Relaxed structures: C14H22Cl2Cu2N4O2

Hydrostatic pressure was applied to C14H22Cl2Cu2N4O2. The atoms and the lattice relaxed at each pressure.

C14H22Cl2Cu2N4O2 (P-1), relaxed in r2SCAN+D3(BJ) (our DFT code) (doubtful: two programs disagree under rVV10):
{"group": "P-1", "cell": {"a": 4.16, "b": 8.26, "c": 12.756, "alpha": 85.63, "beta": 84.59, "gamma": 78.68}, "sites": [["C", "2i", 0.026, 0.7215, 0.1031], ["C", "2i", 0.1222, 0.576, 0.1654], ["C", "2i", 0.2095, 0.1758, 0.8355], ["C", "2i", 0.2758, 0.2033, 0.5532], ["C", "2i", 0.3742, 0.4284, 0.1385], ["C", "2i", 0.3927, 0.0063, 0.8592], ["C", "2i", 0.4636, 0.2096, 0.6489], ["Cl", "2i", 0.0336, 0.7956, 0.6711], ["Cu", "2i", 0.0183, 0.5539, 0.6123], ["H", "2i", 0.1167, 0.1117, 0.5684], ["H", "2i", 0.1202, 0.7495, 0.0237], ["H", "2i", 0.2732, 0.3454, 0.0935], ["H", "2i", 0.3235, 0.9665, 0.94], ["H", "2i", 0.3384, 0.9193, 0.8061], ["H", "2i", 0.3417, 0.9998, 0.1497], ["H", "2i", 0.3703, 0.7028, 0.3686], ["H", "2i", 0.3928, 0.9128, 0.3325], ["H", "2i", 0.4203, 0.5328, 0.9096], ["H", "2i", 0.4593, 0.1637, 0.4883], ["H", "2i", 0.4666, 0.3592, 0.2089], ["N", "2i", 0.0494, 0.4115, 0.7402], ["N", "2i", 0.248, 0.2595, 0.7415], ["O", "2i", 0.0923, 0.3616, 0.5262]]}

C14H22Cl2Cu2N4O2 (P-1), relaxed in rVV10 (our DFT code) (doubtful: two programs disagree under rVV10):
{"group": "P-1", "cell": {"a": 4.145, "b": 8.294, "c": 12.819, "alpha": 85.38, "beta": 84.49, "gamma": 78.7}, "sites": [["C", "2i", 0.0234, 0.7224, 0.1006], ["C", "2i", 0.1182, 0.576, 0.1629], ["C", "2i", 0.2109, 0.1736, 0.8378], ["C", "2i", 0.2795, 0.2001, 0.554], ["C", "2i", 0.3689, 0.4268, 0.1358], ["C", "2i", 0.3914, 0.0028, 0.8618], ["C", "2i", 0.4682, 0.2065, 0.65], ["Cl", "2i", 0.0452, 0.8, 0.671], ["Cu", "2i", 0.0218, 0.5556, 0.6132], ["H", "2i", 0.1177, 0.7503, 0.0208], ["H", "2i", 0.1194, 0.1078, 0.5692], ["H", "2i", 0.2653, 0.3457, 0.0897], ["H", "2i", 0.3241, 0.9638, 0.9434], ["H", "2i", 0.3298, 0.916, 0.8098], ["H", "2i", 0.3394, 0.006, 0.1486], ["H", "2i", 0.3634, 0.706, 0.3681], ["H", "2i", 0.3876, 0.9165, 0.3311], ["H", "2i", 0.4199, 0.5357, 0.9115], ["H", "2i", 0.4585, 0.3555, 0.2065], ["H", "2i", 0.4651, 0.1617, 0.4889], ["N", "2i", 0.0532, 0.4112, 0.7421], ["N", "2i", 0.2509, 0.2573, 0.7431], ["O", "2i", 0.091, 0.3594, 0.5267]]}

C14H22Cl2Cu2N4O2 (P-1), relaxed in HSE06+D3(BJ) (our DFT code):
{"group": "P-1", "cell": {"a": 4.238, "b": 8.261, "c": 12.789, "alpha": 85.56, "beta": 83.85, "gamma": 78.43}, "sites": [["C", "2i", 0.0219, 0.7209, 0.104], ["C", "2i", 0.1191, 0.5762, 0.1661], ["C", "2i", 0.21, 0.1772, 0.8338], ["C", "2i", 0.2666, 0.2047, 0.553], ["C", "2i", 0.3687, 0.4289, 0.1387], ["C", "2i", 0.3918, 0.0081, 0.8569], ["C", "2i", 0.4535, 0.2104, 0.6468], ["Cl", "2i", 0.0436, 0.7967, 0.6699], ["Cu", "2i", 0.0193, 0.5554, 0.6118], ["H", "2i", 0.1109, 0.1133, 0.5698], ["H", "2i", 0.1124, 0.7488, 0.0241], ["H", "2i", 0.2727, 0.347, 0.0928], ["H", "2i", 0.3307, 0.9697, 0.9386], ["H", "2i", 0.3325, 0.9203, 0.8061], ["H", "2i", 0.3475, 0.9985, 0.1557], ["H", "2i", 0.3814, 0.7034, 0.3718], ["H", "2i", 0.4054, 0.9124, 0.3357], ["H", "2i", 0.4272, 0.532, 0.9084], ["H", "2i", 0.4459, 0.1637, 0.4876], ["H", "2i", 0.4561, 0.3586, 0.2087], ["N", "2i", 0.048, 0.4106, 0.7396], ["N", "2i", 0.2447, 0.2606, 0.7402], ["O", "2i", 0.0874, 0.3619, 0.5264]]}

C14H22Cl2Cu2N4O2 (P-1), at 2 GPa, relaxed in r2SCAN+D3(BJ) (our DFT code):
{"group": "P-1", "cell": {"a": 3.856, "b": 8.18, "c": 12.513, "alpha": 84.48, "beta": 86.28, "gamma": 78.09}, "sites": [["C", "2i", 0.0046, 0.7357, 0.0944], ["C", "2i", 0.1062, 0.5853, 0.1582], ["C", "2i", 0.2323, 0.158, 0.8428], ["C", "2i", 0.2937, 0.1957, 0.5537], ["C", "2i", 0.361, 0.4318, 0.1314], ["C", "2i", 0.4234, 0.9836, 0.8659], ["C", "2i", 0.4933, 0.1946, 0.6542], ["Cl", "2i", 0.0542, 0.7903, 0.6721], ["Cu", "2i", 0.027, 0.5485, 0.6146], ["H", "2i", 0.0965, 0.764, 0.0132], ["H", "2i", 0.1233, 0.1033, 0.5645], ["H", "2i", 0.2407, 0.3566, 0.0829], ["H", "2i", 0.2897, 0.0272, 0.1432], ["H", "2i", 0.3282, 0.7179, 0.3615], ["H", "2i", 0.3533, 0.9015, 0.8108], ["H", "2i", 0.3548, 0.9311, 0.3257], ["H", "2i", 0.3574, 0.9394, 0.9478], ["H", "2i", 0.4116, 0.5342, 0.9146], ["H", "2i", 0.4536, 0.3556, 0.2037], ["H", "2i", 0.4934, 0.1597, 0.4896], ["N", "2i", 0.0646, 0.4016, 0.7453], ["N", "2i", 0.2652, 0.2442, 0.7466], ["O", "2i", 0.0963, 0.3584, 0.5266]]}

C14H22Cl2Cu2N4O2 (P-1), at 2 GPa, relaxed in rVV10 (our DFT code):
{"group": "P-1", "cell": {"a": 3.869, "b": 8.23, "c": 12.603, "alpha": 84.35, "beta": 86.23, "gamma": 78.04}, "sites": [["C", "2i", 0.0008, 0.7372, 0.0935], ["C", "2i", 0.1017, 0.5863, 0.1569], ["C", "2i", 0.235, 0.1561, 0.8436], ["C", "2i", 0.2972, 0.193, 0.554], ["C", "2i", 0.3551, 0.432, 0.13], ["C", "2i", 0.425, 0.9811, 0.867], ["C", "2i", 0.497, 0.1925, 0.6544], ["Cl", "2i", 0.0638, 0.7933, 0.6722], ["Cu", "2i", 0.0299, 0.5497, 0.6153], ["H", "2i", 0.0921, 0.7657, 0.0122], ["H", "2i", 0.1275, 0.1001, 0.5648], ["H", "2i", 0.2333, 0.3578, 0.081], ["H", "2i", 0.2869, 0.0308, 0.1427], ["H", "2i", 0.3245, 0.7198, 0.3618], ["H", "2i", 0.3499, 0.9334, 0.3255], ["H", "2i", 0.3522, 0.8991, 0.8124], ["H", "2i", 0.36, 0.9372, 0.9491], ["H", "2i", 0.4145, 0.535, 0.9157], ["H", "2i", 0.4463, 0.3548, 0.2023], ["H", "2i", 0.4973, 0.1582, 0.4896], ["N", "2i", 0.0684, 0.4009, 0.7463], ["N", "2i", 0.2689, 0.2423, 0.7472], ["O", "2i", 0.0948, 0.3564, 0.5268]]}

C14H22Cl2Cu2N4O2 (P-1), at 2 GPa, relaxed in HSE06+D3(BJ) (our DFT code):
{"group": "P-1", "cell": {"a": 3.901, "b": 8.174, "c": 12.495, "alpha": 84.49, "beta": 85.91, "gamma": 77.86}, "sites": [["C", "2i", 0.003, 0.7354, 0.0948], ["C", "2i", 0.1045, 0.5852, 0.1585], ["C", "2i", 0.233, 0.159, 0.842], ["C", "2i", 0.2902, 0.1972, 0.5538], ["C", "2i", 0.3581, 0.4319, 0.1315], ["C", "2i", 0.4228, 0.9845, 0.865], ["C", "2i", 0.4887, 0.1958, 0.6534], ["Cl", "2i", 0.0604, 0.7921, 0.6714], ["Cu", "2i", 0.0281, 0.5502, 0.6145], ["H", "2i", 0.0942, 0.7641, 0.0134], ["H", "2i", 0.1233, 0.1046, 0.5656], ["H", "2i", 0.2414, 0.3574, 0.082], ["H", "2i", 0.2939, 0.0263, 0.1449], ["H", "2i", 0.3329, 0.7178, 0.3627], ["H", "2i", 0.3529, 0.9024, 0.8101], ["H", "2i", 0.358, 0.9405, 0.947], ["H", "2i", 0.3607, 0.9303, 0.3273], ["H", "2i", 0.4151, 0.5341, 0.9138], ["H", "2i", 0.447, 0.3548, 0.2038], ["H", "2i", 0.4872, 0.1604, 0.4892], ["N", "2i", 0.0649, 0.4012, 0.7454], ["N", "2i", 0.2649, 0.2454, 0.7463], ["O", "2i", 0.0948, 0.3588, 0.5268]]}

C14H22Cl2Cu2N4O2 (P-1), at 4 GPa, relaxed in r2SCAN+D3(BJ) (our DFT code):
{"group": "P-1", "cell": {"a": 3.699, "b": 8.06, "c": 12.421, "alpha": 84.37, "beta": 86.53, "gamma": 78.79}, "sites": [["C", "2i", 0.0015, 0.2611, 0.9091], ["C", "2i", 0.1045, 0.5876, 0.1557], ["C", "2i", 0.2382, 0.1524, 0.8454], ["C", "2i", 0.2952, 0.1911, 0.5524], ["C", "2i", 0.3611, 0.4316, 0.1293], ["C", "2i", 0.4356, 0.9766, 0.8686], ["C", "2i", 0.4988, 0.1872, 0.6548], ["Cl", "2i", 0.062, 0.7903, 0.6733], ["Cu", "2i", 0.0284, 0.5467, 0.6156], ["H", "2i", 0.0877, 0.7664, 0.0084], ["H", "2i", 0.1151, 0.0978, 0.5605], ["H", "2i", 0.2275, 0.3534, 0.0838], ["H", "2i", 0.2669, 0.0328, 0.1412], ["H", "2i", 0.3124, 0.7249, 0.3605], ["H", "2i", 0.3493, 0.9406, 0.325], ["H", "2i", 0.3606, 0.8937, 0.8131], ["H", "2i", 0.3702, 0.9311, 0.951], ["H", "2i", 0.4059, 0.5357, 0.9199], ["H", "2i", 0.4628, 0.3574, 0.2025], ["H", "2i", 0.4947, 0.8434, 0.5113], ["N", "2i", 0.0644, 0.3977, 0.7464], ["N", "2i", 0.2656, 0.2379, 0.7476], ["O", "2i", 0.0964, 0.3565, 0.5259]]}

C14H22Cl2Cu2N4O2 (P-1), at 4 GPa, relaxed in rVV10 (our DFT code):
{"group": "P-1", "cell": {"a": 3.7, "b": 8.138, "c": 12.548, "alpha": 83.92, "beta": 87.15, "gamma": 78.68}, "sites": [["C", "2i", 0.0054, 0.2597, 0.9087], ["C", "2i", 0.0918, 0.5872, 0.1555], ["C", "2i", 0.2393, 0.1503, 0.8461], ["C", "2i", 0.3032, 0.1895, 0.5544], ["C", "2i", 0.3413, 0.4295, 0.1293], ["C", "2i", 0.4285, 0.9729, 0.8699], ["C", "2i", 0.4919, 0.8141, 0.3429], ["Cl", "2i", 0.0719, 0.7939, 0.6711], ["Cu", "2i", 0.0367, 0.5483, 0.6156], ["H", "2i", 0.0873, 0.7684, 0.0097], ["H", "2i", 0.124, 0.0958, 0.5623], ["H", "2i", 0.198, 0.3533, 0.0852], ["H", "2i", 0.2721, 0.0421, 0.1434], ["H", "2i", 0.3025, 0.7264, 0.3583], ["H", "2i", 0.3349, 0.8913, 0.8172], ["H", "2i", 0.3389, 0.9419, 0.3218], ["H", "2i", 0.3735, 0.9294, 0.9533], ["H", "2i", 0.4258, 0.5405, 0.921], ["H", "2i", 0.4477, 0.3541, 0.2022], ["H", "2i", 0.4862, 0.8436, 0.5088], ["N", "2i", 0.0791, 0.3988, 0.7475], ["N", "2i", 0.2745, 0.2371, 0.749], ["O", "2i", 0.0977, 0.3552, 0.5269]]}

C14H22Cl2Cu2N4O2 (P-1), at 4 GPa, relaxed in HSE06+D3(BJ) (our DFT code):
{"group": "P-1", "cell": {"a": 3.732, "b": 8.059, "c": 12.387, "alpha": 84.38, "beta": 86.28, "gamma": 78.43}, "sites": [["C", "2i", 0.0003, 0.2612, 0.9093], ["C", "2i", 0.105, 0.5874, 0.1555], ["C", "2i", 0.2372, 0.1531, 0.8452], ["C", "2i", 0.2919, 0.1926, 0.5529], ["C", "2i", 0.3607, 0.4312, 0.1289], ["C", "2i", 0.433, 0.9771, 0.8681], ["C", "2i", 0.4949, 0.1883, 0.6547], ["Cl", "2i", 0.0681, 0.792, 0.6726], ["Cu", "2i", 0.0288, 0.5483, 0.6157], ["H", "2i", 0.0888, 0.7667, 0.0081], ["H", "2i", 0.1152, 0.0991, 0.562], ["H", "2i", 0.2318, 0.3557, 0.0806], ["H", "2i", 0.2723, 0.0334, 0.1433], ["H", "2i", 0.3163, 0.725, 0.3608], ["H", "2i", 0.3538, 0.9399, 0.3257], ["H", "2i", 0.3548, 0.8945, 0.8132], ["H", "2i", 0.371, 0.9321, 0.9511], ["H", "2i", 0.4033, 0.5364, 0.918], ["H", "2i", 0.4541, 0.3545, 0.2022], ["H", "2i", 0.4998, 0.157, 0.4887], ["N", "2i", 0.0635, 0.3975, 0.7469], ["N", "2i", 0.2647, 0.2391, 0.7479], ["O", "2i", 0.0941, 0.3569, 0.5263]]}

C14H22Cl2Cu2N4O2 (P-1), at 6 GPa, relaxed in r2SCAN+D3(BJ) (our DFT code):
{"group": "P-1", "cell": {"a": 3.592, "b": 7.984, "c": 12.328, "alpha": 84.72, "beta": 86.38, "gamma": 79.42}, "sites": [["C", "2i", 0.0108, 0.7344, 0.0885], ["C", "2i", 0.1134, 0.5829, 0.1539], ["C", "2i", 0.2284, 0.1547, 0.8475], ["C", "2i", 0.2973, 0.1894, 0.552], ["C", "2i", 0.3719, 0.4252, 0.1275], ["C", "2i", 0.4232, 0.9778, 0.8712], ["C", "2i", 0.4999, 0.1858, 0.656], ["Cl", "2i", 0.0583, 0.7939, 0.674], ["Cu", "2i", 0.0275, 0.5479, 0.6162], ["H", "2i", 0.1054, 0.7605, 0.0057], ["H", "2i", 0.1097, 0.0958, 0.5585], ["H", "2i", 0.2329, 0.3452, 0.0825], ["H", "2i", 0.2706, 0.0335, 0.1391], ["H", "2i", 0.3037, 0.7261, 0.3593], ["H", "2i", 0.3414, 0.8941, 0.8158], ["H", "2i", 0.3489, 0.9428, 0.3232], ["H", "2i", 0.3533, 0.9342, 0.9543], ["H", "2i", 0.3889, 0.5422, 0.9227], ["H", "2i", 0.4758, 0.3524, 0.2014], ["H", "2i", 0.4831, 0.8452, 0.5114], ["N", "2i", 0.0609, 0.4005, 0.7476], ["N", "2i", 0.2601, 0.239, 0.749], ["O", "2i", 0.0984, 0.356, 0.5256]]}

C14H22Cl2Cu2N4O2 (P-1), at 6 GPa, relaxed in rVV10 (Quantum ESPRESSO):
{"group": "P-1", "cell": {"a": 3.595, "b": 8.046, "c": 12.448, "alpha": 84.74, "beta": 86.36, "gamma": 79.43}, "sites": [["C", "2i", 0.0117, 0.7337, 0.0882], ["C", "2i", 0.1114, 0.582, 0.1531], ["C", "2i", 0.2269, 0.1547, 0.8481], ["C", "2i", 0.3013, 0.1872, 0.5529], ["C", "2i", 0.3694, 0.4239, 0.1271], ["C", "2i", 0.4191, 0.9778, 0.8722], ["C", "2i", 0.4975, 0.8154, 0.3431], ["Cl", "2i", 0.0655, 0.7983, 0.6739], ["Cu", "2i", 0.0306, 0.5497, 0.6169], ["H", "2i", 0.1076, 0.7598, 0.0054], ["H", "2i", 0.1135, 0.0927, 0.5589], ["H", "2i", 0.2282, 0.3443, 0.0819], ["H", "2i", 0.2712, 0.0353, 0.1377], ["H", "2i", 0.299, 0.7271, 0.3585], ["H", "2i", 0.3351, 0.8938, 0.8169], ["H", "2i", 0.3453, 0.9443, 0.3219], ["H", "2i", 0.3466, 0.9348, 0.9554], ["H", "2i", 0.3873, 0.5447, 0.923], ["H", "2i", 0.4733, 0.3503, 0.2009], ["H", "2i", 0.4761, 0.8466, 0.5105], ["N", "2i", 0.0637, 0.4009, 0.7484], ["N", "2i", 0.2618, 0.2387, 0.7497], ["O", "2i", 0.0986, 0.3542, 0.5259]]}
